Computed properties of TiIr2Ge (Fm-3m)

TiIr2Ge was modelled from FeCo2Ge (Fm-3m) by replacing Co by Ir, then replacing Fe by Ti.

Method
VASP relaxed the cell in r2SCAN, with PBE PAW potentials (Ti_sv, Ge_d, Ir), a 500 eV cutoff, Gaussian smearing of 0.1 eV. That geometry also served for optB88-vdW+SOC (VASP). A copy was also relaxed with the machine-learned potential PET-OMat-S and vdW-DF2 (VASP).

Computing times, on virtual CPUs of a shared Intel Xeon server
Method | k-points | One run
r2SCAN (VASP) | 10×10×10 | not given
r2SCAN (GPAW) | 10×10×10 | 2.3 min on 2 CPUs
optB88-vdW+SOC (VASP) | 10×10×10 | not given
vdW-DF2 (VASP) | 10×10×10 | not given
rSCAN (GPAW) | 10×10×10 | 2.1 min on 2 CPUs
RPA@PBEsol (VASP) | n/a | not given
PET-OMat-S | n/a | 1.1 s on 1 CPU
PBEsol+DMFT (w2dynamics) | 16×16×16 | not given
One run is the wall time to compute the 4-atom cell from scratch, at fixed geometry with those k-points, plus any analysis of its bands, orbitals and charges, which differs between methods. The RPA's time for a cell covers about twenty starts of its program, on the primitive cell and several k-meshes, which count as one run. DMFT's k-points and times are for primitive cells, which can have fewer atoms, and one run covers its bands and all the iterations of its loop.

A machine-learned potential finds that this structure, once disturbed, distorts and gains at least 220 meV per atom. The Fermi velocity is from interpolated bands, which at times puts it 10 to 20% too low. vdW-DF2 is the second nonlocal van der Waals functional, made for molecules. The density of states is a broadened average over interpolated bands, and can be 20% or more from the value at the Fermi level itself.

Structure
The crystal is cubic (Fm-3m). Its primitive cell in fractional coordinates:
a, b, c = 4.367, 4.367, 4.367 Å; α, β, γ = 60°, 60°, 60°
Ti 0 0 0
Ir 0.25 0.25 0.25
Ir 0.75 0.75 0.75
Ge 0.5 0.5 0.5

Stability
At 0 K, vdW-DF2 finds it unstable, with imaginary vibration at the zone centre (down to 81i cm⁻¹). The RPA's numerical error is about 5 meV per atom in a crystal with a clear gap and 15 in one without (40 in a magnetic metal), or at times three times that, so it doesn't resolve smaller differences. In RPA@PBEsol (VASP), at the r2SCAN geometry and so with some strain energy, this crystal's formation energy from the elements is −0.395 eV/atom.

Properties
Property | r2SCAN | optB88-vdW+SOC | PET-OMat-S | vdW-DF2
Formation energy (eV/atom) | −0.436 | n/a | −0.409 | −0.312
Volume per atom (Å³) | 14.72 | n/a | 15.00 | 16.41
Density of states at E_F (states/eV per atom) | 1.56 | 1.34 | n/a | 1.69
Highest phonon at Γ (cm⁻¹) | n/a | n/a | 199 | 165
Mean Fermi velocity (10⁵ m/s) | 2.0 | n/a | n/a | 2.1

It has no band gap in r2SCAN, and the states at the Fermi level are mainly Ir d. The hybrid HSE06 in the program VASP has no result, as it failed a test of convergence. Dynamical mean-field theory (PBEsol+DMFT in w2dynamics; U = 3.7 eV and J = 0.57 eV on Ti d) describes the paramagnet at 600 K. Such results depend on U and J. The paramagnet is a Fermi liquid. It has a mass enhancement of 1.0 and no large unscreened d moment.